Relaxed structures: CsCdCl3

Biaxial strain was applied to CsCdCl3 in the (001) plane. Positive strain is tensile. The atoms and the rest of the lattice relaxed, so that the only stress is the imposed one.

CsCdCl3 (Pm-3m), relaxed in PBEsol+D3 (GPAW):
{"group": "Pm-3m", "cell": {"a": 5.179}, "sites": [["Cd", "1b", 0.5, 0.5, 0.5], ["Cl", "3c", 0, 0.5, 0.5], ["Cs", "1a", 0, 0, 0]]}

CsCdCl3 (Pm-3m), relaxed in BLYP (SIESTA):
{"group": "Pm-3m", "cell": {"a": 5.433}, "sites": [["Cd", "1b", 0.5, 0.5, 0.5], ["Cl", "3c", 0, 0.5, 0.5], ["Cs", "1a", 0, 0, 0]]}

CsCdCl3 (Pm-3m), +1.5% biaxial strain in the (001) plane, relaxed in r2SCAN (VASP):
{"group": "P4/mmm", "cell": {"a": 5.339, "c": 5.208}, "sites": [["Cd", "1d", 0.5, 0.5, 0.5], ["Cl", "1c", 0.5, 0.5, 0], ["Cl", "2e", 0, 0.5, 0.5], ["Cs", "1a", 0, 0, 0]]}

CsCdCl3 (Pm-3m), +1.5% biaxial strain in the (001) plane, relaxed in PBEsol (VASP):
{"group": "P4/mmm", "cell": {"a": 5.287, "c": 5.159}, "sites": [["Cd", "1d", 0.5, 0.5, 0.5], ["Cl", "1c", 0.5, 0.5, 0], ["Cl", "2e", 0, 0.5, 0.5], ["Cs", "1a", 0, 0, 0]]}

CsCdCl3 (Pm-3m), +1.5% biaxial strain in the (001) plane, relaxed in PBEsol+D3 (GPAW):
{"group": "P4/mmm", "cell": {"a": 5.257, "c": 5.127}, "sites": [["Cd", "1d", 0.5, 0.5, 0.5], ["Cl", "1c", 0.5, 0.5, 0], ["Cl", "2e", 0, 0.5, 0.5], ["Cs", "1a", 0, 0, 0]]}

CsCdCl3 (Pm-3m), +1.5% biaxial strain in the (001) plane, relaxed in BLYP (SIESTA):
{"group": "P4/mmm", "cell": {"a": 5.514, "c": 5.378}, "sites": [["Cd", "1d", 0.5, 0.5, 0.5], ["Cl", "1c", 0.5, 0.5, 0], ["Cl", "2e", 0, 0.5, 0.5], ["Cs", "1a", 0, 0, 0]]}

CsCdCl3 (Pm-3m), +3% biaxial strain in the (001) plane, relaxed in r2SCAN (VASP):
{"group": "P4/mmm", "cell": {"a": 5.417, "c": 5.162}, "sites": [["Cd", "1d", 0.5, 0.5, 0.5], ["Cl", "1c", 0.5, 0.5, 0], ["Cl", "2e", 0, 0.5, 0.5], ["Cs", "1a", 0, 0, 0]]}

CsCdCl3 (Pm-3m), +3% biaxial strain in the (001) plane, relaxed in PBEsol+D3 (GPAW):
{"group": "P4/mmm", "cell": {"a": 5.334, "c": 5.08}, "sites": [["Cd", "1d", 0.5, 0.5, 0.5], ["Cl", "1c", 0.5, 0.5, 0], ["Cl", "2e", 0, 0.5, 0.5], ["Cs", "1a", 0, 0, 0]]}

CsCdCl3 (Pm-3m), +3% biaxial strain in the (001) plane, relaxed in BLYP (SIESTA):
{"group": "P4/mmm", "cell": {"a": 5.596, "c": 5.325}, "sites": [["Cd", "1d", 0.5, 0.5, 0.5], ["Cl", "1c", 0.5, 0.5, 0], ["Cl", "2e", 0, 0.5, 0.5], ["Cs", "1a", 0, 0, 0]]}

CsCdCl3 (Pm-3m), +4.5% biaxial strain in the (001) plane, relaxed in r2SCAN (VASP):
{"group": "P4/mmm", "cell": {"a": 5.496, "c": 5.119}, "sites": [["Cd", "1d", 0.5, 0.5, 0.5], ["Cl", "1c", 0.5, 0.5, 0], ["Cl", "2e", 0, 0.5, 0.5], ["Cs", "1a", 0, 0, 0]]}

CsCdCl3 (Pm-3m), +4.5% biaxial strain in the (001) plane, relaxed in PBEsol (VASP):
{"group": "P4/mmm", "cell": {"a": 5.443, "c": 5.074}, "sites": [["Cd", "1d", 0.5, 0.5, 0.5], ["Cl", "1c", 0.5, 0.5, 0], ["Cl", "2e", 0, 0.5, 0.5], ["Cs", "1a", 0, 0, 0]]}

CsCdCl3 (Pm-3m), +4.5% biaxial strain in the (001) plane, relaxed in PBEsol+D3 (GPAW):
{"group": "P4/mmm", "cell": {"a": 5.412, "c": 5.036}, "sites": [["Cd", "1d", 0.5, 0.5, 0.5], ["Cl", "1c", 0.5, 0.5, 0], ["Cl", "2e", 0, 0.5, 0.5], ["Cs", "1a", 0, 0, 0]]}

CsCdCl3 (Pm-3m), +4.5% biaxial strain in the (001) plane, relaxed in BLYP (SIESTA):
{"group": "P4/mmm", "cell": {"a": 5.677, "c": 5.282}, "sites": [["Cd", "1d", 0.5, 0.5, 0.5], ["Cl", "1c", 0.5, 0.5, 0], ["Cl", "2e", 0, 0.5, 0.5], ["Cs", "1a", 0, 0, 0]]}

CsCdCl3 (Pm-3m), +4.5% biaxial strain in the (001) plane, other dimensions held, relaxed in r2SCAN (VASP):
{"group": "P4/mmm", "cell": {"a": 5.496, "c": 5.26}, "sites": [["Cd", "1d", 0.5, 0.5, 0.5], ["Cl", "1c", 0.5, 0.5, 0], ["Cl", "2e", 0, 0.5, 0.5], ["Cs", "1a", 0, 0, 0]]}

CsCdCl3 (Pm-3m), +4.5% biaxial strain in the (001) plane, other dimensions held, relaxed in PBEsol (VASP):
{"group": "P4/mmm", "cell": {"a": 5.443, "c": 5.209}, "sites": [["Cd", "1d", 0.5, 0.5, 0.5], ["Cl", "1c", 0.5, 0.5, 0], ["Cl", "2e", 0, 0.5, 0.5], ["Cs", "1a", 0, 0, 0]]}

CsCdCl3 (Pm-3m), +4.5% biaxial strain in the (001) plane, other dimensions held, relaxed in PBEsol+D3 (GPAW):
{"group": "P4/mmm", "cell": {"a": 5.412, "c": 5.179}, "sites": [["Cd", "1d", 0.5, 0.5, 0.5], ["Cl", "1c", 0.5, 0.5, 0], ["Cl", "2e", 0, 0.5, 0.5], ["Cs", "1a", 0, 0, 0]]}

CsCdCl3 (Pm-3m), +4.5% biaxial strain in the (001) plane, other dimensions held, relaxed in BLYP (SIESTA):
{"group": "P4/mmm", "cell": {"a": 5.677, "c": 5.433}, "sites": [["Cd", "1d", 0.5, 0.5, 0.5], ["Cl", "1c", 0.5, 0.5, 0], ["Cl", "2e", 0, 0.5, 0.5], ["Cs", "1a", 0, 0, 0]]}
